Relaxed structures: WMoN2

Biaxial strain was applied to WMoN2 in the (0001) plane. Positive strain is tensile. The atoms and the rest of the lattice relaxed, so that the only stress is the imposed one.

WMoN2 (P-3m1), -2% biaxial strain in the (0001) plane, relaxed in PBE (VASP):
{"group": "P-3m1", "cell": {"a": 2.8, "c": 5.82}, "sites": [["Mo", "1b", 0, 0, 0.5], ["N", "2d", "1/3", "2/3", 0.7508], ["W", "1a", 0, 0, 0]]}

WMoN2 (P-3m1), +2% biaxial strain in the (0001) plane, other dimensions held, relaxed in PBE (VASP):
{"group": "P-3m1", "cell": {"a": 2.915, "c": 5.751}, "sites": [["Mo", "1b", 0, 0, 0.5], ["N", "2d", "1/3", "2/3", 0.7525], ["W", "1a", 0, 0, 0]]}
